Relaxed structures: InGaPSb

A uniaxial stress strained InGaPSb along [0001]. Positive strain is tensile. Indices refer to the conventional cell of the ordered crystal (R3m). The atoms and the rest of the lattice relaxed, so that the only stress is the imposed one.

InGaPSb (R3m), +0.75% uniaxial strain along [0001], relaxed in PBEsol (VASP):
{"group": "R3m", "cell": {"a": 4.204, "c": 21.287}, "sites": [["Ga", "3a", 0, 0, 0.0071], ["In", "3a", 0, 0, 0.4901], ["P", "3a", 0, 0, 0.3707], ["Sb", "3a", 0, 0, 0.8821]]}

InGaPSb (R3m), +1.5% uniaxial strain along [0001], relaxed in PBEsol (VASP):
{"group": "R3m", "cell": {"a": 4.195, "c": 21.446}, "sites": [["Ga", "3a", 0, 0, 0.0069], ["In", "3a", 0, 0, 0.4898], ["P", "3a", 0, 0, 0.371], ["Sb", "3a", 0, 0, 0.8823]]}

InGaPSb (R3m), +2.25% uniaxial strain along [0001], relaxed in PBEsol (VASP):
{"group": "R3m", "cell": {"a": 4.186, "c": 21.604}, "sites": [["Ga", "3a", 0, 0, 0.9932], ["In", "3a", 0, 0, 0.5105], ["P", "3a", 0, 0, 0.6288], ["Sb", "3a", 0, 0, 0.1175]]}

InGaPSb (R3m), +2.25% uniaxial strain along [0001], other dimensions held, relaxed in PBEsol (VASP):
{"group": "R3m", "cell": {"a": 4.213, "c": 21.604}, "sites": [["Ga", "3a", 0, 0, 0.9932], ["In", "3a", 0, 0, 0.5102], ["P", "3a", 0, 0, 0.6288], ["Sb", "3a", 0, 0, 0.1178]]}
